Relaxed structures: MoGeSi

Biaxial strain was applied to MoGeSi in the (001) plane. Positive strain is tensile. The atoms and the rest of the lattice relaxed, so that the only stress is the imposed one.

MoGeSi (I4mm), -2% biaxial strain in the (001) plane, relaxed in PBEsol (GPAW):
{"group": "I4mm", "cell": {"a": 3.181, "c": 8.09}, "sites": [["Ge", "2a", 0, 0, 0.3348], ["Mo", "2a", 0, 0, 0.0038], ["Si", "2a", 0, 0, 0.6614]]}

MoGeSi (I4mm), -1% biaxial strain in the (001) plane, relaxed in PBEsol (GPAW):
{"group": "I4mm", "cell": {"a": 3.213, "c": 8.049}, "sites": [["Ge", "2a", 0, 0, 0.3349], ["Mo", "2a", 0, 0, 0.0035], ["Si", "2a", 0, 0, 0.6616]]}

MoGeSi (I4mm), +1% biaxial strain in the (001) plane, relaxed in PBEsol (GPAW):
{"group": "I4mm", "cell": {"a": 3.278, "c": 7.98}, "sites": [["Ge", "2a", 0, 0, 0.3352], ["Mo", "2a", 0, 0, 0.0029], ["Si", "2a", 0, 0, 0.6618]]}

MoGeSi (I4mm), +2% biaxial strain in the (001) plane, relaxed in PBEsol (GPAW):
{"group": "I4mm", "cell": {"a": 3.311, "c": 7.95}, "sites": [["Ge", "2a", 0, 0, 0.3354], ["Mo", "2a", 0, 0, 0.0027], ["Si", "2a", 0, 0, 0.662]]}

MoGeSi (I4mm), +2% biaxial strain in the (001) plane, other dimensions held, relaxed in PBEsol (GPAW):
{"group": "I4mm", "cell": {"a": 3.311, "c": 8.013}, "sites": [["Ge", "2a", 0, 0, 0.3355], ["Mo", "2a", 0, 0, 0.003], ["Si", "2a", 0, 0, 0.6615]]}
